Relaxed structures: NbMnFeAl

One point defect at a time was put into NbMnFeAl: Al-on-Fe antisite; Al-on-Nb antisite. The perfect cell has 32 atoms. Its lattice was held, and the atoms relaxed.

A neutral Al-on-Fe antisite in NbMnFeAl (F-43m), 32-atom cell, spin-polarized, relaxed in PBEsol (our DFT code):
{"group": "F-43m", "cell": {"a": 11.772}, "sites": [["Al", "4a", 0, 0, 0], ["Al", "16e", 0.1243, 0.1243, 0.3757], ["Al", "16e", 0.1273, 0.1273, 0.8727], ["Fe", "4b", 0, 0, 0.5], ["Fe", "24g", 0.0008, 0.25, 0.75], ["Mn", "4c", 0.25, 0.25, 0.25], ["Mn", "4d", 0.25, 0.25, 0.75], ["Mn", "24f", 0, 0, 0.2481], ["Nb", "16e", 0.1245, 0.1245, 0.6245], ["Nb", "16e", 0.1281, 0.1281, 0.1281]]}

A neutral Al-on-Fe antisite in NbMnFeAl (F-43m), 32-atom cell, spin-polarized, relaxed in r2SCAN (VASP) (doubtful):
{"group": "F-43m", "cell": {"a": 12.282}, "sites": [["Al", "4a", 0, 0, 0], ["Al", "16e", 0.1243, 0.1243, 0.3757], ["Al", "16e", 0.1278, 0.1278, 0.8722], ["Fe", "4b", 0, 0, 0.5], ["Fe", "24g", 0.0012, 0.25, 0.75], ["Mn", "4c", 0.25, 0.25, 0.25], ["Mn", "4d", 0.25, 0.25, 0.75], ["Mn", "24f", 0, 0, 0.2476], ["Nb", "16e", 0.1248, 0.1248, 0.6248], ["Nb", "16e", 0.1284, 0.1284, 0.1284]]}

A neutral Al-on-Nb antisite in NbMnFeAl (F-43m), 32-atom cell, spin-polarized, relaxed in PBEsol (our DFT code):
{"group": "F-43m", "cell": {"a": 11.772}, "sites": [["Al", "4a", 0, 0, 0], ["Al", "4c", 0.25, 0.25, 0.25], ["Al", "4d", 0.25, 0.25, 0.75], ["Al", "24f", 0, 0, 0.2513], ["Fe", "16e", 0.1234, 0.1234, 0.8766], ["Fe", "16e", 0.1258, 0.1258, 0.3742], ["Mn", "16e", 0.123, 0.123, 0.123], ["Mn", "16e", 0.125, 0.125, 0.625], ["Nb", "4b", 0, 0, 0.5], ["Nb", "24g", 0.0014, 0.25, 0.75]]}

A neutral Al-on-Nb antisite in NbMnFeAl (F-43m), 32-atom cell, spin-polarized, relaxed in r2SCAN (VASP) (doubtful):
{"group": "F-43m", "cell": {"a": 12.282}, "sites": [["Al", "4a", 0, 0, 0], ["Al", "4c", 0.25, 0.25, 0.25], ["Al", "4d", 0.25, 0.25, 0.75], ["Al", "24f", 0, 0, 0.2514], ["Fe", "16e", 0.1252, 0.1252, 0.3748], ["Fe", "16e", 0.1253, 0.1253, 0.8747], ["Mn", "16e", 0.1226, 0.1226, 0.1226], ["Mn", "16e", 0.1255, 0.1255, 0.6255], ["Nb", "4b", 0, 0, 0.5], ["Nb", "24g", 0.001, 0.25, 0.25]]}
